Orthorhombic CsMnAsO4 from first principles

The starting structure is that of CsZnPO4 (Pnma), with Zn replaced by Mn, and P replaced by As.

VASP relaxed the atoms and the lattice in PBE+U, with PBE PAW potentials (O, Mn_pv, As, Cs_sv), a 520 eV cutoff, Gaussian smearing of 0.05 eV, U = 3.9 eV on Mn d and 3×4×2 k-points along the computed cell's own vectors. r2SCAN was run once at that geometry, with no U, from the same starting spins. The spins are collinear and spin–orbit coupling is left out, so no moment has an orbital part. An atom's moment is the part within a sphere round it, so the atoms' moments needn't add up to the cell's. In a test, such moments on V to Ni lay typically 0.2 to 0.4 μB from measured ordered moments. In a test, a search of spin orders like the one below ended with antiparallel spins for three in four known antiferromagnets, and with parallel ones for seven in eight ferromagnets.

Computing times, on virtual CPUs of a shared Intel Xeon server
Method | k-points | Work | Runs | Total CPU time
PBE+U (VASP) | 3×4×2 | 1 cell of 28 atoms, relaxed | 6 | 4.1 h
r2SCAN (VASP) | 3×4×2 | 1 cell of 28 atoms, fixed geometry | 1 | 64 min
A total includes any relaxation, mostly from another method's geometry, and further runs for band edges, spin states, other properties or references, whose cells and meshes can differ.

The PBE+U formation energy is against the pure elements, each relaxed by the same method but with no U on Mn. It includes the fitted corrections of Wang et al. (2021) that the Materials Project uses: −0.687 eV for each O and −1.668 eV for each Mn. In a test on known compounds, such values lay typically 0.05 eV per atom from measured enthalpies, and over 0.18 in one case of ten. It doesn't show whether the crystal is stable against other compounds.

Property | Method and value
Net spin moment of the 28-atom cell | PBE+U gives 0.00 μB, r2SCAN gives 0.00 μB
Formation energy | PBE+U gives −2.023 eV/atom
Volume | PBE+U gives 21.07 Å³ per atom

In PBE+U the state given has antiparallel spins that cancel, and a gap at the computed k-points. Its spins started with sizes of 5 μB on Mn. The crystal was first relaxed from a start with parallel spins, and two other patterns of signs were then tried at that geometry. The lower lay 5 meV per atom of Mn below the first state, so it was relaxed in its turn and is the one given. The first had parallel spins, with a net moment of 20.00 μB for this cell. So small a difference leaves the true order open. The relaxation kept the symmetry of the atoms and their starting spins. Any distortions of under 0.02 Å were then averaged out.

The crystal is orthorhombic (Pnma). Its 28-atom cell in POSCAR format:
CsMnAsO4
1.0
9.5854 0 0
0 5.9147 0
0 0 10.4036
O Mn As Cs
16 4 4 4
Direct
0.7695 0.9838 0.9742
0.2305 0.4838 0.0258
0.2695 0.5162 0.5258
0.7305 0.0162 0.4742
0.2305 0.0162 0.0258
0.7695 0.5162 0.9742
0.7305 0.4838 0.4742
0.2695 0.9838 0.5258
0.1751 0.25 0.8013
0.8249 0.75 0.1987
0.6751 0.25 0.6987
0.3249 0.75 0.3013
0.0488 0.75 0.399
0.9512 0.25 0.601
0.5488 0.75 0.101
0.4512 0.25 0.899
0.6626 0.25 0.8956
0.3374 0.75 0.1044
0.1626 0.25 0.6044
0.8374 0.75 0.3956
0.278 0.25 0.9363
0.722 0.75 0.0637
0.778 0.25 0.5637
0.222 0.75 0.4363
0.477 0.25 0.324
0.523 0.75 0.676
0.977 0.25 0.176
0.023 0.75 0.824

Spin moments in μB, in the same order of atoms:
PBE+U: 0.02 −0.02 −0.02 0.02 −0.02 0.02 0.02 −0.02 −0.02 0.02 0.02 −0.02 0.02 −0.02 −0.02 0.02 4.58 −4.58 −4.58 4.58 −0.02 0.02 0.02 −0.02 0.00 0.00 0.00 0.00
r2SCAN: 0.04 −0.04 −0.04 0.04 −0.04 0.04 0.04 −0.04 −0.03 0.03 0.03 −0.03 0.03 −0.03 −0.03 0.03 4.49 −4.49 −4.49 4.49 −0.02 0.02 0.02 −0.02 0.00 0.00 0.00 0.00